Computed properties of Hf2MoCu (Fm-3m)

This crystal was derived from Hf2MoPd (Fm-3m) by replacing Pd by Cu.

How was it computed?
Structure relaxed by r2SCAN in the program VASP. Relaxed separately: PBEsol (Quantum ESPRESSO).

Computing times, on virtual CPUs of a shared Intel Xeon server
Method | k-points | One run
r2SCAN (VASP) | 9×9×9 | not given
PBEsol (Quantum ESPRESSO) | 9×9×9 | 3.8 min on 1 CPU
v2-sregTM (VASP) | 9×9×9 | not given
SCAN (GPAW) | 9×9×9 | not given
sX-LDA (VASP) | 8×8×8 | not given
HSE06 (VASP) | 8×8×8 | not given
One run is the wall time to compute the 4-atom cell from scratch, at fixed geometry with those k-points, plus any analysis of its bands, orbitals and charges, which differs between methods. sX-LDA (VASP) takes its exact exchange from every second k-point along each axis. HSE06 (VASP) takes its exact exchange from every second k-point along each axis.

The thermal expansion is from quasi-harmonic theory to first order, for the perfect crystal. Against 74 measured crystals, r2SCAN's mean coefficient was typically 10% off, and one time in ten 30% or more. PBEsol's was no worse, at 9% and 21%. The phonons were computed in supercells, with k-meshes of their own and a smearing of 0.3 eV. The learned potential's expansion is only a rough guide: typically 10% off PBEsol's, and at times a third or more. A metal's electrons add a small part, which the learned potential leaves out. The heat capacity is that of harmonic phonons and any free electrons at the static lattice, with the work of expansion. Against 65 measured crystals, the heat capacity in r2SCAN or PBEsol was typically 1.5% off, and one time in ten 5% or more.

Where are the atoms?
{"space_group": "Fm-3m (No. 225)", "abc_angstrom": [6.522, 6.522, 6.522], "angles": [90, 90, 90], "sites": [["Mo", "4a", 0, 0, 0], ["Cu", "4b", 0, 0, 0.5], ["Hf", "8c", 0.25, 0.25, 0.25]]}

What does the calculation predict?
Method | Formation energy (eV/atom) | Volume per atom (Å³) | Mean linear thermal expansion coefficient at 300 K (10⁻⁶/K) | Heat capacity at constant pressure at 300 K (J/(K·mol of atoms))
r2SCAN | −0.105 | 17.34 | 7.85 | 24.7
PBEsol | −0.109 | 16.98 | 8.00 | 24.8

It has no band gap in r2SCAN, and the states at the Fermi level are mainly Hf d and Mo d. It has none in sX-LDA or HSE06 either.

What is known of its stability?
At 0 K, r2SCAN finds no imaginary vibration at the zone centre.